Relaxed structures from a DFT study of Al on Si's site in SiC (F-43m)

They can include metastable forms and reference structures, such as a clean host or a free molecule. Learned potentials proposed many of the starting structures, and made any amorphous part.

A periodic cell (AlC36Si35, charge -1), relaxed in r2SCAN:
72
Lattice="0 -4.3567 8.7134 8.7134 0 4.3567 -4.3567 8.7134 0" pbc="T T T"
Al 0 0 0
C 1.142 1.14 1.141
C -1.087 3.267 1.09
Si 2.181 0.015 2.179
Si 0.018 2.181 2.177
Si -2.177 4.357 2.175
Si 2.183 4.362 2.183
Si -0.001 6.54 2.179
C 1.091 -1.089 3.266
C -1.085 1.093 3.26
C 3.281 1.089 3.28
C 1.093 3.281 3.276
C -1.089 5.446 3.267
C 3.264 5.452 3.271
C 1.09 7.624 3.269
Si 0.001 0.005 4.346
Si 6.537 2.182 4.342
Si 4.366 0.002 4.362
Si -2.174 2.176 4.353
Si 2.183 2.183 4.356
Si 0.001 4.357 4.358
Si 4.353 4.368 4.357
Si -2.181 6.535 4.357
Si 2.176 6.537 4.374
C 3.269 -1.09 5.445
C 1.093 1.089 5.443
C 5.452 1.091 5.449
C -1.081 3.265 5.434
C 3.269 3.27 5.449
C -3.268 5.444 5.446
C 1.076 5.436 5.449
C 5.446 5.447 5.448
C 3.217 7.572 5.498
Si -0.014 -2.177 6.533
Si 4.353 -2.182 6.539
Si 2.179 -0.003 6.536
Si 6.538 -0.014 6.536
Si 0 2.175 6.532
Si 4.361 2.178 6.534
Si -2.18 4.34 6.533
Si 2.176 4.357 6.539
Si 4.343 6.534 6.537
C 1.094 -1.094 7.623
C 5.434 -1.089 7.63
C -1.076 1.076 7.624
C 3.266 1.091 7.623
C -3.217 3.215 7.573
C 1.086 3.264 7.625
C 5.447 3.267 7.625
C -1.097 5.443 7.622
C 3.267 5.432 7.637
Si 2.18 -2.179 8.728
Si 6.531 -2.178 8.713
Si 0.006 -0.008 8.712
Si 4.358 0 8.714
Si -2.178 2.177 8.699
Si 2.179 2.18 8.717
Si -0.01 4.357 8.709
Si 4.356 4.351 8.722
C 5.431 -3.27 9.791
C 3.274 -1.075 9.804
C 7.626 -1.078 9.787
C 1.089 1.089 9.804
C 5.446 1.082 9.789
C -1.092 3.266 9.802
C 3.266 3.263 9.808
Si 4.357 -2.173 10.892
Si 6.536 0.002 10.886
Si 4.371 2.177 10.894
Si 2.176 4.372 10.892
C 7.572 -3.215 11.928
C 5.436 -1.074 11.982

A periodic cell (AlC72Si71, charge -1), relaxed in r2SCAN:
144
Lattice="-8.7134 -6.535 6.535 -8.7134 -6.535 -6.535 8.7134 -6.535 6.535" pbc="T T T"
Si -6.536 -6.517 -4.357
C -7.626 -7.622 -3.269
C -5.433 -5.443 -3.254
Si -10.894 -8.717 -2.176
Si -6.54 -8.707 -2.184
Si -8.713 -6.535 -2.183
Si -4.353 -6.53 -2.174
C -11.984 -9.805 -1.086
C -7.623 -9.804 -1.089
C -3.28 -9.788 -1.092
C -9.801 -7.626 -1.088
C -5.45 -7.618 -1.09
C -3.263 -5.444 -1.084
Si -10.893 -10.892 0.002
Si -6.533 -10.892 -0.002
Si -2.178 -10.892 -0.019
Si -8.713 -8.715 0.001
Si -4.36 -8.709 -0.006
Si 0 -8.718 0
Si -6.539 -6.535 0
Si -2.174 -6.535 0
Si -4.361 -4.361 0.005
Si 0 -4.352 0
Si -2.177 -2.179 0.018
Al 0 0 0
C -11.983 -11.98 1.091
C -7.622 -11.985 1.085
C -3.264 -11.983 1.086
C 1.14 -11.929 1.14
C -9.803 -9.804 1.09
C -5.442 -9.804 1.086
C -1.088 -9.804 1.087
C -7.625 -7.626 1.089
C -3.263 -7.624 1.083
C 1.087 -7.624 1.092
C -5.45 -5.451 1.09
C -1.088 -5.446 1.091
C -3.28 -3.281 1.091
C 1.087 -3.265 1.087
C -1.14 -1.14 1.14
Si -10.893 -13.068 2.178
Si -6.533 -13.072 2.178
Si -2.178 -13.088 2.178
Si -13.069 -10.886 2.183
Si -8.71 -10.896 2.175
Si -4.35 -10.898 2.172
Si 0.016 -10.893 2.177
Si -10.887 -8.708 2.184
Si -6.532 -8.718 2.177
Si -2.174 -8.718 2.173
Si 2.181 -8.712 2.182
Si -8.713 -6.535 2.183
Si -4.353 -6.54 2.174
Si 0 -6.535 2.18
Si -2.181 -4.358 2.183
Si 2.173 -4.351 2.173
Si -0.017 -2.177 2.178
C -11.984 -14.156 3.265
C -7.623 -14.16 3.266
C -3.28 -14.162 3.282
C -9.802 -11.981 3.266
C -5.442 -11.984 3.265
C -1.088 -11.983 3.266
C -11.976 -9.799 3.271
C -7.624 -9.816 3.254
C -3.263 -9.806 3.264
C 1.088 -9.789 3.281
C -9.801 -7.622 3.269
C -5.433 -7.626 3.253
C -1.091 -7.624 3.269
C 3.27 -7.621 3.27
C -3.271 -5.449 3.27
C 1.089 -5.445 3.269
C -1.089 -3.28 3.281
C 3.263 -3.263 3.264
Si -6.54 -15.254 4.362
Si -10.894 -15.247 4.352
Si -8.713 -13.07 4.355
Si -4.36 -13.075 4.362
Si -10.887 -10.887 4.362
Si -6.533 -10.893 4.352
Si -2.174 -10.897 4.352
Si 2.181 -10.887 4.358
Si -8.697 -8.712 4.357
Si -4.356 -8.719 4.351
Si 0.003 -8.709 4.36
Si 4.363 -8.707 4.362
Si -6.536 -6.553 4.357
Si -2.181 -6.537 4.357
Si 2.18 -6.532 4.357
Si -4.363 -4.362 4.362
Si -0.003 -4.36 4.361
Si 4.355 -4.351 4.351
C -7.626 -16.339 5.447
C -9.801 -14.159 5.444
C -7.625 -11.982 5.444
C -3.263 -11.986 5.445
C 1.088 -11.978 5.446
C -9.8 -9.801 5.447
C -5.433 -9.817 5.444
C -1.09 -9.801 5.445
C 3.271 -9.8 5.449
C -7.574 -7.675 5.395
C -3.271 -7.625 5.445
C 1.091 -7.62 5.45
C 5.45 -7.622 5.448
C -5.449 -5.448 5.448
C -1.091 -5.45 5.45
C 3.27 -5.445 5.445
C -5.45 -14.161 5.451
Si -4.352 -15.244 6.54
Si -6.539 -13.071 6.535
Si -2.174 -13.07 6.535
Si -4.354 -10.897 6.53
Si 0 -10.89 6.534
Si -6.536 -8.713 6.517
Si -2.181 -8.713 6.533
Si 2.18 -8.713 6.537
Si -4.363 -6.535 6.535
Si 0 -6.535 6.535
Si 4.363 -6.535 6.535
Si -6.536 -17.426 6.553
C -5.433 -16.323 7.627
C -3.263 -14.154 7.625
C -5.451 -11.98 7.619
C -1.088 -11.978 7.624
C -3.271 -9.8 7.621
C 1.089 -9.801 7.624
C -5.45 -7.622 7.622
C -1.091 -7.621 7.62
C 3.27 -7.625 7.625
Si -4.361 -13.065 8.709
Si -2.181 -10.887 8.712
Si 2.173 -10.897 8.719
Si -4.363 -8.708 8.708
Si -0.003 -8.709 8.709
Si 4.356 -8.718 8.719
C -3.28 -11.978 9.788
C 1.087 -11.982 9.804
C -1.089 -9.789 9.789
C 3.263 -9.806 9.806
Si -2.177 -13.052 10.891
Si -0.017 -10.893 10.893
C -1.14 -11.93 11.93

A periodic cell (AlC36Si35, charge -1), relaxed in HSE06:
72
Lattice="0 -4.3567 8.7134 8.7134 0 4.3567 -4.3567 8.7134 0" pbc="T T T"
Al 0 0 0
C 1.142 1.14 1.141
C -1.087 3.267 1.09
Si 2.181 0.015 2.179
Si 0.018 2.181 2.177
Si -2.177 4.357 2.175
Si 2.183 4.362 2.183
Si -0.001 6.54 2.179
C 1.091 -1.089 3.266
C -1.085 1.093 3.26
C 3.281 1.089 3.28
C 1.093 3.281 3.276
C -1.089 5.446 3.267
C 3.264 5.452 3.271
C 1.09 7.624 3.269
Si 0.001 0.005 4.346
Si 6.537 2.182 4.342
Si 4.366 0.002 4.362
Si -2.174 2.176 4.353
Si 2.183 2.183 4.356
Si 0.001 4.357 4.358
Si 4.353 4.368 4.357
Si -2.181 6.535 4.357
Si 2.176 6.537 4.374
C 3.269 -1.09 5.445
C 1.093 1.089 5.443
C 5.452 1.091 5.449
C -1.081 3.265 5.434
C 3.269 3.27 5.449
C -3.268 5.444 5.446
C 1.076 5.436 5.449
C 5.446 5.447 5.448
C 3.217 7.572 5.498
Si -0.014 -2.177 6.533
Si 4.353 -2.182 6.539
Si 2.179 -0.003 6.536
Si 6.538 -0.014 6.536
Si 0 2.175 6.532
Si 4.361 2.178 6.534
Si -2.18 4.34 6.533
Si 2.176 4.357 6.539
Si 4.343 6.534 6.537
C 1.094 -1.094 7.623
C 5.434 -1.089 7.63
C -1.076 1.076 7.624
C 3.266 1.091 7.623
C -3.217 3.215 7.573
C 1.086 3.264 7.625
C 5.447 3.267 7.625
C -1.097 5.443 7.622
C 3.267 5.432 7.637
Si 2.18 -2.179 8.728
Si 6.531 -2.178 8.713
Si 0.006 -0.008 8.712
Si 4.358 0 8.714
Si -2.178 2.177 8.699
Si 2.179 2.18 8.717
Si -0.01 4.357 8.709
Si 4.356 4.351 8.722
C 5.431 -3.27 9.791
C 3.274 -1.075 9.804
C 7.626 -1.078 9.787
C 1.089 1.089 9.804
C 5.446 1.082 9.789
C -1.092 3.266 9.802
C 3.266 3.263 9.808
Si 4.357 -2.173 10.892
Si 6.536 0.002 10.886
Si 4.371 2.177 10.894
Si 2.176 4.372 10.892
C 7.572 -3.215 11.928
C 5.436 -1.074 11.982

A periodic cell (AlC36Si35, net moment 1 μB), relaxed in HSE06:
72
Lattice="0 -4.3567 8.7134 8.7134 0 4.3567 -4.3567 8.7134 0" pbc="T T T"
C 1.145 1.157 1.147
C -1.088 3.274 1.088
Si 2.176 0 2.176
Si 0.005 2.182 2.182
Si -2.18 4.356 2.177
Si 2.182 4.363 2.185
Si 0.001 6.535 2.18
C 1.087 -1.088 3.266
C -1.092 1.092 3.261
C 3.273 1.092 3.276
C 1.096 3.281 3.276
C -1.089 5.447 3.266
C 3.271 5.456 3.272
C 1.092 7.627 3.27
Si -0.002 0 4.349
Si 6.53 2.182 4.349
Si 4.358 -0.007 4.359
Si -2.176 2.175 4.353
Si 2.177 2.176 4.359
Si -0.001 4.353 4.356
Si 4.354 4.363 4.36
Si -2.181 6.531 4.354
Si 2.177 6.532 4.373
Al 4.356 8.703 4.356
C 3.266 -1.091 5.447
C 1.089 1.087 5.444
C 5.444 1.09 5.445
C -1.08 3.266 5.434
C 3.268 3.27 5.446
C -3.265 5.447 5.446
C 1.08 5.436 5.446
C 5.447 5.451 5.445
C 3.218 7.58 5.497
Si -0.006 -2.176 6.53
Si 2.178 -0.005 6.534
Si 6.531 -0.019 6.536
Si 0.001 2.175 6.533
Si 4.357 2.175 6.534
Si -2.175 4.339 6.532
Si 2.177 4.353 6.537
Si -0.001 6.526 6.535
Si 4.342 6.529 6.535
C 1.093 -1.088 7.626
C 5.431 -1.089 7.631
C -1.077 1.08 7.623
C 3.266 1.091 7.623
C -3.213 3.224 7.576
C 1.09 3.266 7.625
C 5.446 3.267 7.622
C -1.089 5.446 7.626
C 3.269 5.434 7.634
Si 2.184 -2.179 8.722
Si 6.534 -2.182 8.709
Si 0.006 -0.003 8.713
Si 4.357 -0.002 8.713
Si -2.176 2.174 8.699
Si 2.182 2.179 8.717
Si -0.002 4.352 8.711
Si 4.36 4.351 8.718
C 5.438 -3.264 9.797
C 3.275 -1.071 9.809
C 7.621 -1.077 9.789
C 1.093 1.093 9.805
C 5.444 1.086 9.79
C -1.087 3.268 9.802
C 3.272 3.268 9.807
Si 4.356 -2.179 10.893
Si 6.536 0.003 10.887
Si 4.374 2.177 10.894
Si 2.183 4.361 10.895
C 7.571 -3.199 11.929
C 5.435 -1.071 11.979

A periodic cell (AlC36Si35, charge -1), relaxed in DD-RSH-CAM:
72
Lattice="0 -4.3567 8.7134 8.7134 0 4.3567 -4.3567 8.7134 0" pbc="T T T"
Al 0 0 0
C 1.142 1.14 1.141
C -1.087 3.267 1.09
Si 2.181 0.015 2.179
Si 0.018 2.181 2.177
Si -2.177 4.357 2.175
Si 2.183 4.362 2.183
Si -0.001 6.54 2.179
C 1.091 -1.089 3.266
C -1.085 1.093 3.26
C 3.281 1.089 3.28
C 1.093 3.281 3.276
C -1.089 5.446 3.267
C 3.264 5.452 3.271
C 1.09 7.624 3.269
Si 0.001 0.005 4.346
Si 6.537 2.182 4.342
Si 4.366 0.002 4.362
Si -2.174 2.176 4.353
Si 2.183 2.183 4.356
Si 0.001 4.357 4.358
Si 4.353 4.368 4.357
Si -2.181 6.535 4.357
Si 2.176 6.537 4.374
C 3.269 -1.09 5.445
C 1.093 1.089 5.443
C 5.452 1.091 5.449
C -1.081 3.265 5.434
C 3.269 3.27 5.449
C -3.268 5.444 5.446
C 1.076 5.436 5.449
C 5.446 5.447 5.448
C 3.217 7.572 5.498
Si -0.014 -2.177 6.533
Si 4.353 -2.182 6.539
Si 2.179 -0.003 6.536
Si 6.538 -0.014 6.536
Si 0 2.175 6.532
Si 4.361 2.178 6.534
Si -2.18 4.34 6.533
Si 2.176 4.357 6.539
Si 4.343 6.534 6.537
C 1.094 -1.094 7.623
C 5.434 -1.089 7.63
C -1.076 1.076 7.624
C 3.266 1.091 7.623
C -3.217 3.215 7.573
C 1.086 3.264 7.625
C 5.447 3.267 7.625
C -1.097 5.443 7.622
C 3.267 5.432 7.637
Si 2.18 -2.179 8.728
Si 6.531 -2.178 8.713
Si 0.006 -0.008 8.712
Si 4.358 0 8.714
Si -2.178 2.177 8.699
Si 2.179 2.18 8.717
Si -0.01 4.357 8.709
Si 4.356 4.351 8.722
C 5.431 -3.27 9.791
C 3.274 -1.075 9.804
C 7.626 -1.078 9.787
C 1.089 1.089 9.804
C 5.446 1.082 9.789
C -1.092 3.266 9.802
C 3.266 3.263 9.808
Si 4.357 -2.173 10.892
Si 6.536 0.002 10.886
Si 4.371 2.177 10.894
Si 2.176 4.372 10.892
C 7.572 -3.215 11.928
C 5.436 -1.074 11.982

A periodic cell (AlC36Si35, net moment 1 μB), relaxed in DD-RSH-CAM:
72
Lattice="0 -4.3567 8.7134 8.7134 0 4.3567 -4.3567 8.7134 0" pbc="T T T"
C 1.145 1.157 1.147
C -1.088 3.274 1.088
Si 2.176 -0.001 2.176
Si 0.005 2.182 2.183
Si -2.18 4.357 2.176
Si 2.182 4.363 2.186
Si 0.001 6.535 2.18
C 1.086 -1.088 3.265
C -1.092 1.091 3.261
C 3.273 1.092 3.276
C 1.096 3.282 3.276
C -1.089 5.447 3.266
C 3.271 5.457 3.272
C 1.092 7.628 3.271
Si -0.002 0 4.349
Si 6.53 2.182 4.349
Si 4.358 -0.007 4.359
Si -2.176 2.175 4.353
Si 2.177 2.176 4.359
Si -0.001 4.353 4.356
Si 4.354 4.363 4.359
Si -2.182 6.531 4.354
Si 2.177 6.531 4.374
Al 4.356 8.703 4.356
C 3.266 -1.092 5.447
C 1.089 1.087 5.444
C 5.444 1.09 5.444
C -1.08 3.266 5.433
C 3.268 3.27 5.446
C -3.265 5.447 5.447
C 1.08 5.436 5.445
C 5.447 5.451 5.445
C 3.218 7.58 5.496
Si -0.006 -2.176 6.529
Si 2.178 -0.005 6.535
Si 6.531 -0.019 6.536
Si 0.001 2.175 6.532
Si 4.357 2.175 6.534
Si -2.175 4.339 6.531
Si 2.177 4.353 6.537
Si -0.001 6.526 6.535
Si 4.342 6.528 6.535
C 1.093 -1.088 7.627
C 5.431 -1.089 7.631
C -1.077 1.08 7.624
C 3.266 1.091 7.623
C -3.214 3.225 7.577
C 1.09 3.265 7.625
C 5.446 3.267 7.622
C -1.089 5.446 7.626
C 3.269 5.434 7.634
Si 2.184 -2.179 8.722
Si 6.534 -2.183 8.709
Si 0.006 -0.002 8.713
Si 4.357 -0.002 8.713
Si -2.176 2.174 8.698
Si 2.183 2.179 8.717
Si -0.002 4.351 8.711
Si 4.36 4.351 8.718
C 5.439 -3.264 9.797
C 3.275 -1.071 9.81
C 7.621 -1.077 9.789
C 1.093 1.093 9.805
C 5.444 1.086 9.79
C -1.087 3.268 9.801
C 3.272 3.268 9.807
Si 4.356 -2.179 10.893
Si 6.536 0.003 10.887
Si 4.375 2.177 10.894
Si 2.183 4.361 10.895
C 7.571 -3.198 11.929
C 5.435 -1.071 11.979
